Relaxed structures: FeGa3

In FeGa3, one Ga atom in 24 (2-fold site) was replaced by Be, Rh or Ta. All runs used one cell of 32 atoms, in which the atoms and the lattice relaxed.

Be substituting for Ga (2-fold site) in FeGa3 (P42/mnm), 1 in 24, relaxed in PBEsol:
{"group": "C2/m", "cell": {"a": 12.264, "b": 12.869, "c": 8.672, "beta": 134.71}, "sites": [["Be", "2b", 0, 0.5, 0], ["Fe", "4i", 0.0936, 0.5, 0.8483], ["Fe", "4i", 0.0976, 0, 0.8461], ["Fe", "8j", 0.2495, 0.2515, 0.6524], ["Ga", "2a", 0, 0, 0], ["Ga", "2c", 0, 0, 0.5], ["Ga", "2d", 0, 0.5, 0.5], ["Ga", "4g", 0, 0.2475, 0], ["Ga", "4h", 0, 0.2515, 0.5], ["Ga", "8j", 0.0902, 0.1319, 0.3413], ["Ga", "8j", 0.095, 0.3726, 0.3363], ["Ga", "8j", 0.2399, 0.3848, 0.1543], ["Ga", "8j", 0.2481, 0.3806, 0.8444]]}

Rh substituting for Ga (2-fold site) in FeGa3 (P42/mnm), 1 in 24, spin-polarized, relaxed in PBEsol:
32
Lattice="-6.2038 6.3118 0 -6.095 -6.203 0 6.1494 -0.0544 6.3705" pbc="T T T"
Fe -0.93 -0.93 0.01
Fe -7.123 -0.734 0.004
Fe -11.352 0.907 0.004
Fe -5.246 0.994 0.01
Ga -6.19 3.188 0.014
Rh -6.136 -3.069 0.29
Ga -5.16 -0.992 1.485
Ga -1.016 1.056 1.485
Ga -4.037 -4.046 1.589
Ga -8.234 -2.093 1.589
Ga -7.141 1.058 1.579
Ga -5.239 5.318 1.579
Ga -2.1 -2.089 1.685
Ga -4.076 2.154 1.685
Ga -6.136 -3.069 3.057
Ga -6.19 3.188 3.133
Fe -2.149 -4.038 3.183
Fe -3.972 -2.134 3.209
Ga -3.088 0.032 3.229
Ga 3.061 -0.022 3.226
Fe -2.205 2.198 3.209
Fe -4.027 4.102 3.183
Ga 2.024 2.14 4.685
Ga -2.105 4.127 4.685
Ga -2.001 -2.202 4.803
Ga -5.233 -0.949 4.789
Ga -0.943 1.014 4.789
Ga -4.175 2.267 4.803
Ga -0.888 -5.053 4.95
Ga 0.916 -1.194 4.95
Ga -3.088 0.032 6.34
Ga 3.061 -0.022 6.298

Ta substituting for Ga (2-fold site) in FeGa3 (P42/mnm), 1 in 24, relaxed in PBEsol:
{"group": "C2/m", "cell": {"a": 12.37, "b": 12.608, "c": 8.805, "beta": 134.24}, "sites": [["Fe", "4i", 0.2421, 0.5, 0.1404], ["Fe", "4i", 0.2472, 0.5, 0.8411], ["Fe", "8j", 0.097, 0.2489, 0.3458], ["Ga", "2a", 0, 0, 0], ["Ga", "2b", 0, 0.5, 0], ["Ga", "2d", 0, 0.5, 0.5], ["Ga", "4g", 0, 0.2472, 0], ["Ga", "4h", 0, 0.242, 0.5], ["Ga", "8j", 0.0929, 0.1154, 0.8449], ["Ga", "8j", 0.0936, 0.3782, 0.8396], ["Ga", "8j", 0.2461, 0.368, 0.6534], ["Ga", "8j", 0.2483, 0.3728, 0.3446], ["Ta", "2c", 0, 0, 0.5]]}
